Relaxed structures: ZrRu3C

Superlattices of ZrRu3C and ScRu3C were built with (001) interfaces. Each has n planes of Zr and then n of Sc, and n was varied. Indices refer to the conventional cell of the ordered crystal (Pm-3m). Each stands free: its atoms and lattice relaxed, so the two kinds of layer share one in-plane lattice. The two pure crystals are given unstrained, in the same structure.

ZrScRu6C2 (P4/mmm), 2 + 2 superlattice, relaxed in PBE (VASP):
{"group": "P4/mmm", "cell": {"a": 4.082, "c": 16.342}, "sites": [["C", "1c", 0.5, 0.5, 0], ["C", "1d", 0.5, 0.5, 0.5], ["C", "2h", 0.5, 0.5, 0.2477], ["Ru", "2e", 0, 0.5, 0.5], ["Ru", "2f", 0, 0.5, 0], ["Ru", "2h", 0.5, 0.5, 0.1247], ["Ru", "2h", 0.5, 0.5, 0.3749], ["Ru", "4i", 0, 0.5, 0.2521], ["Sc", "2g", 0, 0, 0.1236], ["Zr", "2g", 0, 0, 0.3737]]}
